Relaxed structures: TeAsI

In TeAsI, one As atom in 12 was replaced by P, Se or Sb. All runs used one cell of 36 atoms, in which the atoms and the lattice relaxed.

TeAsI (C2/m), relaxed in HSE06+D3(BJ):
{"group": "C2/m", "cell": {"a": 13.287, "b": 3.976, "c": 8.746, "beta": 130.52}, "sites": [["As", "4i", 0.1315, 0, 0.7562], ["I", "4i", 0.081, 0.5, 0.3593], ["Te", "4i", 0.1845, 0, 0.1023]]}

P substituting for As in TeAsI (C2/m), 1 in 12, relaxed in r2SCAN+D3(BJ):
36
Lattice="6.8991 -6.0769 -0.0054 6.8991 6.0769 -0.0054 1.8285 0 13.6659" pbc="T T T"
I 11.515 -2.024 1.343
I 4.616 -0.002 1.348
I 11.507 2.026 1.344
Te 7.882 -2.027 1.88
Te 0.983 0.001 1.886
Te 7.885 2.026 1.876
As 8.998 -4.051 3.447
As 5.713 -2.025 3.388
As 8.995 0 3.437
As 12.613 0 3.383
As 5.713 2.026 3.379
As 8.995 4.051 3.437
Te 6.825 -4.051 4.949
Te 6.826 0 4.945
Te 6.826 4.051 4.945
I 10.096 -2.032 5.477
I 3.197 0.007 5.482
I 10.102 2.026 5.474
I 5.548 -2.029 8.201
I 12.447 0.004 8.196
I 5.51 2.026 8.208
Te 8.723 -4.051 8.74
Te 8.812 0 8.703
Te 8.812 4.051 8.703
As 6.623 -0.014 10.182
As 6.623 4.065 10.182
P 6.718 -4.051 10.295
As 9.913 -2.032 10.263
As 3.014 0.006 10.269
As 9.921 2.026 10.268
Te 14.629 0.051 11.748
Te 7.73 -2.077 11.754
Te 7.744 2.026 11.761
I 4.102 -2.01 12.301
I 11.001 -0.015 12.296
I 4.121 2.026 12.301

P substituting for As in TeAsI (C2/m), 1 in 12, relaxed in rVV10:
36
Lattice="7.0318 -6.1915 0.0229 7.0318 6.1915 0.0229 1.9197 0 13.6049" pbc="T T T"
I 11.735 -2.06 1.344
I 4.704 -0.004 1.321
I 11.723 2.064 1.349
Te 8.052 -2.064 1.848
Te 1.021 0.001 1.825
Te 8.057 2.064 1.845
As 5.842 -2.064 3.407
As 9.174 0 3.444
As 12.874 0 3.43
As 5.842 2.064 3.399
As 9.174 4.128 3.444
As 9.177 -4.128 3.45
Te 6.963 -4.128 5.004
Te 6.962 0 5.003
Te 6.962 4.127 5.003
I 10.318 -2.073 5.528
I 3.286 0.009 5.505
I 10.325 2.064 5.522
I 5.684 -2.073 8.146
I 12.716 0.009 8.169
I 5.636 2.064 8.158
Te 9.034 0 8.641
Te 9.034 4.127 8.641
Te 8.931 -4.128 8.684
As 10.14 -2.071 10.238
As 3.108 0.007 10.215
As 6.804 -0.014 10.173
As 10.154 2.064 10.243
As 6.804 4.142 10.173
P 6.899 -4.128 10.289
Te 7.915 -2.117 11.781
Te 14.947 0.053 11.804
Te 7.933 2.064 11.787
I 4.239 -2.049 12.291
I 11.271 -0.015 12.314
I 4.258 2.064 12.293

P substituting for As in TeAsI (C2/m), 1 in 12, relaxed in HSE06+D3(BJ):
36
Lattice="6.6976 -5.9541 0.0281 6.6976 5.9541 0.0281 1.8412 0 13.1701" pbc="T T T"
I 11.172 -1.981 1.336
I 4.474 -0.003 1.308
I 11.162 1.985 1.339
Te 7.626 -1.986 1.789
Te 0.928 0.001 1.761
Te 7.629 1.985 1.788
As 8.787 -3.969 3.287
As 8.784 0 3.285
As 8.784 3.969 3.285
As 5.524 -1.985 3.36
As 12.221 0 3.388
As 5.524 1.985 3.355
Te 6.683 -3.969 4.855
Te 6.681 0 4.855
Te 6.681 3.97 4.855
I 9.839 -1.991 5.337
I 3.142 0.006 5.309
I 9.846 1.985 5.33
I 5.415 -1.999 7.918
I 12.113 0.014 7.946
I 5.375 1.985 7.917
Te 8.481 -3.969 8.401
Te 8.567 0.003 8.368
Te 8.567 3.966 8.368
As 3.012 0.007 9.832
As 9.709 -1.991 9.86
As 6.445 -0.01 9.91
As 9.73 1.985 9.877
As 6.445 3.98 9.91
P 6.54 -3.969 10.003
Te 7.589 -2.036 11.411
Te 14.287 0.051 11.439
Te 7.608 1.985 11.423
I 4.056 -1.972 11.878
I 10.753 -0.013 11.906
I 4.075 1.985 11.881

Se substituting for As in TeAsI (C2/m), 1 in 12, relaxed in r2SCAN+D3(BJ):
36
Lattice="6.8249 -6.1585 0.0269 6.8249 6.1585 0.0269 1.8738 0 13.6696" pbc="T T T"
I 11.427 -2.047 1.346
I 4.602 -0.006 1.319
I 11.422 2.053 1.353
Te 7.82 -2.056 1.923
Te 0.995 0.003 1.896
Te 7.816 2.053 1.916
As 5.649 -2.06 3.426
As 5.645 2.053 3.417
As 8.909 -4.106 3.46
As 8.903 0.003 3.454
As 12.474 0.007 3.453
As 8.903 4.103 3.454
Te 6.734 -4.106 4.966
Te 6.728 0.003 4.956
Te 6.728 4.103 4.956
I 9.946 -2.045 5.532
I 3.121 -0.008 5.505
I 9.968 2.053 5.523
I 5.546 -2.045 8.233
I 5.351 2.053 8.188
I 12.37 -0.008 8.26
Te 8.762 0.023 8.728
Te 8.762 4.082 8.728
Te 8.918 -4.106 8.771
As 9.869 2.053 10.249
As 9.912 -1.998 10.3
As 3.088 -0.055 10.273
As 6.613 0.013 10.273
As 6.613 4.093 10.273
Se 6.77 -4.106 10.375
Te 7.75 -1.973 11.83
Te 7.731 2.053 11.806
Te 14.575 -0.08 11.857
I 4.064 -2.052 12.346
I 4.051 2.053 12.299
I 10.889 -0.001 12.373

Se substituting for As in TeAsI (C2/m), 1 in 12, relaxed in rVV10:
36
Lattice="6.9489 -6.2777 0.048 6.9489 6.2777 0.048 1.9503 0 13.6329" pbc="T T T"
I 11.644 -2.081 1.335
I 4.695 -0.011 1.287
I 11.628 2.093 1.35
Te 1.035 0.005 1.847
Te 7.984 -2.098 1.895
Te 7.977 2.093 1.89
As 5.769 -2.101 3.445
As 5.764 2.093 3.44
As 9.084 -4.185 3.466
As 9.076 0.004 3.463
As 12.718 0.009 3.493
As 9.076 4.181 3.463
Te 6.867 -4.185 5.022
Te 6.855 0.002 5.012
Te 6.855 4.183 5.012
I 3.207 -0.01 5.542
I 10.156 -2.082 5.59
I 10.174 2.093 5.574
I 5.668 -2.094 8.187
I 12.617 0.001 8.235
I 5.513 2.093 8.151
Te 9.118 -4.185 8.711
Te 8.954 0.018 8.683
Te 8.954 4.167 8.683
As 3.16 -0.052 10.246
As 10.074 2.093 10.234
Se 6.895 -4.185 10.331
As 10.108 -2.04 10.294
As 6.763 0.016 10.275
As 6.763 4.169 10.275
Te 7.893 2.093 11.839
Te 7.894 -2.033 11.865
Te 14.843 -0.059 11.913
I 4.182 2.093 12.318
I 4.176 -2.096 12.352
I 11.125 0.003 12.401

Se substituting for As in TeAsI (C2/m), 1 in 12, relaxed in HSE06+D3(BJ):
36
Lattice="6.6563 -6.026 0.0564 6.6563 6.026 0.0564 1.8886 0 13.1494" pbc="T T T"
I 4.464 0.002 1.302
I 11.132 2.009 1.343
I 11.12 -2.011 1.358
Te 7.599 -2.014 1.827
Te 0.943 0.006 1.771
Te 7.596 2.009 1.814
As 8.739 -4.017 3.323
As 8.733 0.002 3.295
As 8.733 4.016 3.295
As 5.494 -2.015 3.388
As 12.15 0.006 3.444
As 5.494 2.009 3.383
Te 6.622 -4.017 4.878
Te 6.628 0.001 4.866
Te 6.628 4.017 4.866
I 3.087 0.014 5.315
I 9.769 2.009 5.347
I 9.743 -2.023 5.371
I 5.411 -1.988 7.893
I 12.068 -0.02 7.949
I 5.343 2.009 7.882
Te 8.549 -4.017 8.429
Te 8.568 0.02 8.354
Te 8.568 3.998 8.354
As 3.06 -0.043 9.797
As 9.719 2.009 9.834
As 9.717 -1.966 9.853
As 6.454 0.031 9.915
As 6.454 3.987 9.915
Se 6.684 -4.017 10.225
Te 7.611 2.009 11.414
Te 7.666 -1.839 11.502
Te 14.323 -0.169 11.558
I 4.014 2.009 11.846
I 4.042 -2 11.879
I 10.699 -0.009 11.935

Sb substituting for As in TeAsI (C2/m), 1 in 12, relaxed in r2SCAN+D3(BJ):
36
Lattice="6.9707 -6.1153 -0.0098 6.9707 6.1153 -0.0098 1.8395 0 13.6496" pbc="T T T"
I 11.627 -2.041 1.362
I 4.656 0.002 1.372
I 11.648 2.038 1.358
Te 7.963 -2.037 1.864
Te 0.992 -0.001 1.874
Te 7.957 2.038 1.863
As 9.079 -4.077 3.422
As 5.793 -2.039 3.373
As 9.08 0 3.417
As 12.764 0 3.363
As 5.794 2.038 3.382
As 9.08 4.077 3.417
Te 6.909 -4.077 4.93
Te 6.914 0.001 4.93
Te 6.914 4.075 4.93
I 10.198 -2.039 5.424
I 3.227 0 5.433
I 10.197 2.038 5.43
I 5.539 -1.985 8.121
I 12.51 -0.053 8.111
I 5.647 2.038 8.183
Te 8.917 -4.077 8.668
Te 8.865 -0.001 8.705
Te 8.865 4.078 8.705
Sb 6.515 -4.077 10.205
As 9.984 -2.046 10.24
As 3.014 0.008 10.25
As 6.717 0.02 10.244
As 6.717 4.057 10.244
As 9.978 2.038 10.274
Te 7.875 -1.954 11.82
Te 14.845 -0.084 11.81
Te 7.809 2.038 11.784
I 4.17 -2.062 12.282
I 11.141 0.024 12.272
I 4.158 2.038 12.28

Sb substituting for As in TeAsI (C2/m), 1 in 12, relaxed in rVV10:
36
Lattice="7.1028 -6.2273 0.0202 7.1028 6.2273 0.0202 1.9331 0 13.5817" pbc="T T T"
I 11.841 -2.08 1.372
I 4.738 0.004 1.351
I 11.866 2.076 1.365
Te 8.139 -2.075 1.836
Te 1.036 0 1.815
Te 8.133 2.076 1.831
As 9.261 -4.151 3.436
As 5.926 -2.075 3.394
As 9.263 0 3.424
As 13.029 -0.001 3.414
As 5.927 2.076 3.4
As 9.263 4.151 3.424
Te 7.045 -4.151 4.99
Te 7.056 0.002 4.987
Te 7.056 4.149 4.987
I 10.427 -2.076 5.474
I 3.324 0 5.453
I 10.428 2.076 5.483
I 5.671 -2.015 8.069
I 12.774 -0.061 8.089
I 5.77 2.076 8.126
Te 9.131 -4.152 8.601
Te 9.079 0 8.635
Te 9.079 4.152 8.635
Sb 6.698 -4.152 10.209
As 10.214 -2.083 10.208
As 3.111 0.007 10.187
As 6.888 0.016 10.224
As 10.194 2.076 10.237
As 6.888 4.136 10.224
Te 8.066 -1.989 11.842
Te 7.991 2.076 11.805
Te 15.169 -0.087 11.862
I 4.309 -2.093 12.266
I 11.412 0.017 12.286
I 4.296 2.076 12.259

Sb substituting for As in TeAsI (C2/m), 1 in 12, relaxed in HSE06+D3(BJ):
36
Lattice="6.7629 -5.9891 0.0307 6.7629 5.9891 0.0307 1.8633 0 13.1678" pbc="T T T"
I 4.515 0.004 1.335
I 11.278 -2 1.366
I 11.299 1.996 1.36
Te 7.716 -1.996 1.791
Te 0.953 0 1.76
Te 7.709 1.996 1.785
As 8.872 -3.993 3.291
As 8.874 0.001 3.278
As 8.874 3.992 3.278
As 5.606 -1.996 3.353
As 12.369 -0.001 3.384
As 5.606 1.996 3.357
Te 6.769 0.002 4.846
Te 6.769 3.991 4.846
Te 6.759 -3.993 4.851
I 9.942 -1.995 5.3
I 3.18 -0.001 5.269
I 9.939 1.996 5.312
I 5.408 -1.941 7.848
I 12.171 -0.055 7.879
I 5.508 1.996 7.905
Te 8.671 -3.993 8.348
Te 8.614 -0.005 8.382
Te 8.614 3.997 8.382
As 3.022 0.009 9.828
As 9.784 -2.005 9.859
As 9.756 1.996 9.876
Sb 6.34 -3.993 9.958
As 6.529 0.011 9.978
As 6.529 3.982 9.978
Te 7.742 -1.912 11.495
Te 14.504 -0.084 11.526
Te 7.664 1.996 11.457
I 4.122 -2.013 11.881
I 10.885 0.016 11.911
I 4.109 1.996 11.872
